Hexagonal La2PdNiPb2 from first principles

La2PdNiPb2 was modelled from La2PdNiSb2 (P-6m2) by replacing Sb by Pb.

How was it computed?
We optimised the atoms and lattice with plane-wave PBEsol in our DFT code, keeping the symmetry. For comparison we relaxed it with the hybrid HSE06 (our DFT code) and the machine-learned potential PET-OMat-S.

Computing times, on virtual CPUs of a shared AMD EPYC server
Method | k-points | One run
PBEsol (our DFT code) | 9×9×5 | 34 s on 1 CPU
r2SCAN (VASP) | 9×9×5 | not given
TM (VASP) | 9×9×5 | not given
HSE06 (our DFT code) | 7×7×4 | 63 s on 4 CPUs
PET-OMat-S | n/a | under 1 s on 1 CPU
One run is the wall time to compute the 6-atom cell from scratch, at fixed geometry with those k-points, plus any analysis of its bands, orbitals and charges, which differs between methods.

A machine-learned potential finds that this structure, once disturbed, distorts and gains at least 42 meV per atom. The properties listed below are for a state with no moment on Ni. HSE06 tends to make a metal's bands too wide and its moments too large, so a GGA is often nearer to measurement. The density of states is a broadened average over interpolated bands, and can be 20% or more from the value at the Fermi level itself.

Where are the atoms?
data_La2PdNiPb2
_symmetry_space_group_name_H-M 'P-6m2'
_symmetry_Int_Tables_number 187
_cell_length_a 4.747
_cell_length_b 4.747
_cell_length_c 7.363
_cell_angle_alpha 90
_cell_angle_beta 90
_cell_angle_gamma 120
loop_
_atom_site_label
_atom_site_fract_x
_atom_site_fract_y
_atom_site_fract_z
Ni1 0.3333 0.6667 0
Pd1 0.6667 0.3333 0.5
Pb1 0.3333 0.6667 0.5
Pb2 0.6667 0.3333 0
La1 0 0 0.2472

What does the calculation predict?
Property | PBEsol | HSE06 | PET-OMat-S
Formation energy (eV/atom) | −0.536 | −0.673 | −0.538
Volume per atom (Å³) | 23.95 | 24.95 | 25.27
Bulk modulus (GPa) | 73 | 70 | 65
Density of states at E_F (states/eV per atom) | 0.64 | 0.59 | n/a
Shear modulus (GPa) | 29 | 29 | 21

It has no band gap in PBEsol, and the states at the Fermi level are mainly Pb p and La d. It has none in HSE06 either. PBEsol in the program GPAW has no result, as it didn't converge within the allowed steps.

What is known of its stability?
At 0 K, PBEsol finds a vibration that is very soft or unstable, though HSE06 finds no imaginary vibration at the zone centre.